Relaxed structures: Cs2AgTlF6

In Cs2AgTlF6, a fraction x of the F atoms was replaced by Cl. Every composition used one cell of 10 atoms with 6 of these sites, and the atoms and the lattice relaxed.

Cs2AgTlF6 (Fm-3m), relaxed in GAM (VASP):
{"group": "Fm-3m", "cell": {"a": 9.375}, "sites": [["Ag", "4b", 0, 0, 0.5], ["Cs", "8c", 0.25, 0.25, 0.25], ["F", "24e", 0, 0, 0.2362], ["Tl", "4a", 0, 0, 0]]}

Cs2AgTlF6 (Fm-3m), relaxed in r2SCAN+SOC (our DFT code):
{"group": "Fm-3m", "cell": {"a": 9.156}, "sites": [["Ag", "4b", 0, 0, 0.5], ["Cs", "8c", 0.25, 0.25, 0.25], ["F", "24e", 0, 0, 0.2383], ["Tl", "4a", 0, 0, 0]]}

Cs2AgTlF6 (Fm-3m), relaxed in r2SCANh (our DFT code):
{"group": "Fm-3m", "cell": {"a": 9.152}, "sites": [["Ag", "4b", 0, 0, 0.5], ["Cs", "8c", 0.25, 0.25, 0.25], ["F", "24e", 0, 0, 0.2369], ["Tl", "4a", 0, 0, 0]]}

Cs2AgTlCl2F4 (I4/mmm), unstable to distortion according to a learned potential, relaxed in PBEsol (our DFT code):
{"group": "I4/mmm", "cell": {"a": 6.755, "c": 10.063}, "sites": [["Ag", "2b", 0, 0, 0.5], ["Cl", "4e", 0, 0, 0.261], ["Cs", "4d", 0, 0.5, 0.25], ["F", "8h", 0.2279, 0.2279, 0], ["Tl", "2a", 0, 0, 0]]}

Cs2AgTlCl2F4 (I4/mmm), unstable to distortion according to a learned potential, relaxed in r2SCAN+SOC (our DFT code):
{"group": "I4/mmm", "cell": {"a": 6.792, "c": 10.154}, "sites": [["Ag", "2b", 0, 0, 0.5], ["Cl", "4e", 0, 0, 0.2577], ["Cs", "4d", 0, 0.5, 0.25], ["F", "8h", 0.2264, 0.2264, 0], ["Tl", "2a", 0, 0, 0]]}

Cs2AgTlCl2F4 (I4/mmm), unstable to distortion according to a learned potential, relaxed in r2SCANh (our DFT code):
{"group": "I4/mmm", "cell": {"a": 6.792, "c": 10.158}, "sites": [["Ag", "2b", 0, 0, 0.5], ["Cl", "4e", 0, 0, 0.2568], ["Cs", "4d", 0, 0.5, 0.25], ["F", "8h", 0.2249, 0.2249, 0], ["Tl", "2a", 0, 0, 0]]}

Cs2AgTlCl4F2 (I4/mmm), unstable to distortion according to a learned potential, relaxed in PBEsol (our DFT code):
{"group": "I4/mmm", "cell": {"a": 7.397, "c": 9.338}, "sites": [["Ag", "2b", 0, 0, 0.5], ["Cl", "8h", 0.2476, 0.2476, 0.5], ["Cs", "4d", 0, 0.5, 0.25], ["F", "4e", 0, 0, 0.2329], ["Tl", "2a", 0, 0, 0]]}

Cs2AgTlCl4F2 (I4/mmm), unstable to distortion according to a learned potential, relaxed in GAM (VASP):
{"group": "I4/mmm", "cell": {"a": 7.762, "c": 9.399}, "sites": [["Ag", "2b", 0, 0, 0.5], ["Cl", "8h", 0.2443, 0.2443, 0], ["Cs", "4d", 0, 0.5, 0.25], ["F", "4e", 0, 0, 0.2335], ["Tl", "2a", 0, 0, 0]]}

Cs2AgTlCl4F2 (I4/mmm), unstable to distortion according to a learned potential, relaxed in r2SCAN+SOC (our DFT code):
{"group": "I4/mmm", "cell": {"a": 7.517, "c": 9.324}, "sites": [["Ag", "2b", 0, 0, 0.5], ["Cl", "8h", 0.2484, 0.2484, 0], ["Cs", "4d", 0, 0.5, 0.25], ["F", "4e", 0, 0, 0.2316], ["Tl", "2a", 0, 0, 0]]}

Cs2AgTlCl4F2 (I4/mmm), unstable to distortion according to a learned potential, relaxed in r2SCANh (our DFT code):
{"group": "I4/mmm", "cell": {"a": 7.522, "c": 9.315}, "sites": [["Ag", "2b", 0, 0, 0.5], ["Cl", "8h", 0.247, 0.247, 0], ["Cs", "4d", 0, 0.5, 0.25], ["F", "4e", 0, 0, 0.2301], ["Tl", "2a", 0, 0, 0]]}

Cs2AgTlCl5F (I4mm), relaxed in PBEsol (our DFT code):
{"group": "I4mm", "cell": {"a": 7.405, "c": 9.871}, "sites": [["Ag", "2a", 0, 0, 0.5197], ["Cl", "2a", 0, 0, 0.2499], ["Cl", "8c", 0.248, 0.248, 0.4954], ["Cs", "4b", 0, 0.5, 0.2468], ["F", "2a", 0, 0, 0.7664], ["Tl", "2a", 0, 0, 0.9888]]}

Cs2AgTlCl5F (I4mm), relaxed in r2SCAN+SOC (our DFT code):
{"group": "I4mm", "cell": {"a": 7.501, "c": 9.947}, "sites": [["Ag", "2a", 0, 0, 0.5256], ["Cl", "2a", 0, 0, 0.2479], ["Cl", "8c", 0.2485, 0.2485, 0.9936], ["Cs", "4b", 0, 0.5, 0.2459], ["F", "2a", 0, 0, 0.7706], ["Tl", "2a", 0, 0, 0.99]]}

Cs2AgTlCl5F (I4mm), relaxed in r2SCANh (our DFT code):
{"group": "I4mm", "cell": {"a": 7.499, "c": 9.947}, "sites": [["Ag", "2a", 0, 0, 0.5279], ["Cl", "2a", 0, 0, 0.247], ["Cl", "8c", 0.2473, 0.2473, 0.9927], ["Cs", "4b", 0, 0.5, 0.2456], ["F", "2a", 0, 0, 0.7726], ["Tl", "2a", 0, 0, 0.9906]]}

Cs2AgTlCl6 (Fm-3m), relaxed in r2SCAN (our DFT code):
{"group": "Fm-3m", "cell": {"a": 10.608}, "sites": [["Ag", "4b", 0, 0, 0.5], ["Cl", "24e", 0, 0, 0.2475], ["Cs", "8c", 0.25, 0.25, 0.25], ["Tl", "4a", 0, 0, 0]]}

Cs2AgTlCl6 (Fm-3m), relaxed in PBEsol (our DFT code):
{"group": "Fm-3m", "cell": {"a": 10.477}, "sites": [["Ag", "4b", 0, 0, 0.5], ["Cl", "24e", 0, 0, 0.2513], ["Cs", "8c", 0.25, 0.25, 0.25], ["Tl", "4a", 0, 0, 0]]}

Cs2AgTlCl6 (Fm-3m), relaxed in GAM (VASP):
{"group": "Fm-3m", "cell": {"a": 10.871}, "sites": [["Ag", "4b", 0, 0, 0.5], ["Cl", "24e", 0, 0, 0.2449], ["Cs", "8c", 0.25, 0.25, 0.25], ["Tl", "4a", 0, 0, 0]]}

Cs2AgTlCl6 (Fm-3m), relaxed in r2SCAN+SOC (our DFT code):
{"group": "Fm-3m", "cell": {"a": 10.601}, "sites": [["Ag", "4b", 0, 0, 0.5], ["Cl", "24e", 0, 0, 0.2473], ["Cs", "8c", 0.25, 0.25, 0.25], ["Tl", "4a", 0, 0, 0]]}

Cs2AgTlCl6 (Fm-3m), relaxed in r2SCANh (our DFT code):
{"group": "Fm-3m", "cell": {"a": 10.599}, "sites": [["Ag", "4b", 0, 0, 0.5], ["Cl", "24e", 0, 0, 0.246], ["Cs", "8c", 0.25, 0.25, 0.25], ["Tl", "4a", 0, 0, 0]]}
